Crystal record: Sn2NbTiO6 (I4mm)

Sn2NbTiO6 was modelled from Pb2HfTiO6 (I4mm) by replacing Pb by Sn, then replacing Hf by Nb.

How was it computed?
Structure relaxed by PBEsol in the program GPAW. Relaxed separately: the machine-learned potential SevenNet-0.

Computing times, on virtual CPUs of a shared server
Method | k-points | One run
PBEsol (GPAW) | 8×8×8 | 2.8 min on 8 CPUs
MS2 (VASP) | 8×8×8 | not given
SevenNet-0 | n/a | under 1 s on 1 CPU
One run is the wall time to compute the 10-atom cell from scratch, at fixed geometry with those k-points, plus any analysis of its bands, orbitals and charges, which differs between methods.

The density of states is a broadened average over interpolated bands, and can be 20% or more from the value at the Fermi level itself.

Where are the atoms?
The crystal is tetragonal, I4mm (No. 107), with a = 5.579 Å, c = 8.302 Å. Its sites are O 8c (0.251, 0.251, 0.316), 2a (0, 0, 0.549), 2a (0, 0, 0.049); Ti 2a (0, 0, 0.763); Nb 2a (0, 0, 0.266); Sn 4b (0, 1/2, 0.476).

What is known of its stability?
At 0 K, SevenNet-0 finds no imaginary vibration in a supercell of 80 atoms.

What does the calculation predict?
Formation energy (eV/atom): PBEsol gives −2.171, SevenNet-0 gives −2.149
Volume per atom (Å³): PBEsol gives 12.92, SevenNet-0 gives 14.35
Bulk modulus (GPa): SevenNet-0 gives 49
Density of states at E_F (states/eV per atom): PBEsol gives 0.23

It has no band gap in PBEsol, and the states at the Fermi level are mainly Nb d and Ti d.